Relaxed structures: CaGaGeH

Films of CaGaGeH with (11-20) faces were cut to different thicknesses. Each has the bulk's composition, and bare surfaces. The in-plane lattice was held at the bulk's, and all atoms relaxed.

The (11-20) surface of CaGaGeH (P3m1), 4.2 Å film, relaxed in r2SCAN (VASP):
8
Lattice="4.7751 0 0 0 7.1262 0 0 0 15.0825" pbc="T T F"
H 3.764 3.03 5.44
Ge 2.401 6.189 6.432
Ca 0.206 1.29 6.57
Ga 2.792 3.744 6.567
Ga 2.792 0.181 8.515
Ca 0.206 4.853 8.512
Ge 2.401 2.626 8.651
H 3.764 6.593 9.643

The (11-20) surface of CaGaGeH (P3m1), 6.2 Å film, relaxed in r2SCAN (VASP):
12
Lattice="4.7751 0 0 0 7.1262 0 0 0 17.1649" pbc="T T F"
H 3.613 2.9 5.622
Ge 2.455 6.208 6.253
Ca 0.033 1.047 6.59
Ga 2.791 3.884 6.643
H 4.524 0.11 8.582
Ge 2.181 2.459 8.582
Ca 0.38 5.032 8.582
Ga 2.617 7.08 8.582
Ga 2.791 3.884 10.522
Ca 0.033 1.047 10.575
Ge 2.455 6.208 10.912
H 3.613 2.9 11.542

The (11-20) surface of CaGaGeH (P3m1), 8.3 Å film, relaxed in r2SCAN (VASP):
16
Lattice="4.7751 0 0 0 7.1262 0 0 0 19.2474" pbc="T T F"
H 3.595 2.901 5.42
Ge 2.374 6.175 6.353
Ga 2.84 3.842 6.516
Ca 4.747 1.014 6.61
Ge 2.207 2.451 8.413
Ga 2.642 7.114 8.636
H 4.452 0.075 8.726
Ca 0.244 4.933 8.659
H 4.452 3.638 10.521
Ca 0.244 1.37 10.588
Ga 2.642 3.551 10.611
Ge 2.207 6.014 10.834
Ca 4.747 4.577 12.638
Ga 2.84 0.279 12.731
Ge 2.374 2.612 12.894
H 3.595 6.465 13.827

The (11-20) surface of CaGaGeH (P3m1), 10.4 Å film, relaxed in r2SCAN (VASP):
20
Lattice="4.7751 0 0 0 7.1262 0 0 0 21.3299" pbc="T T F"
H 3.472 2.832 5.483
Ge 2.397 6.16 6.256
Ca 0.006 1.02 6.585
Ga 2.807 3.834 6.588
Ge 2.193 2.445 8.513
Ga 2.661 7.112 8.526
H 4.47 0.074 8.636
Ca 0.211 4.913 8.656
Ca 0.069 1.23 10.665
Ga 2.692 3.623 10.665
H 4.438 3.596 10.665
Ge 2.182 6.034 10.665
H 4.47 0.074 12.694
Ca 0.211 4.913 12.674
Ge 2.193 2.445 12.817
Ga 2.661 7.112 12.804
Ca 0.006 1.02 14.745
Ga 2.807 3.834 14.742
Ge 2.397 6.16 15.074
H 3.472 2.832 15.847
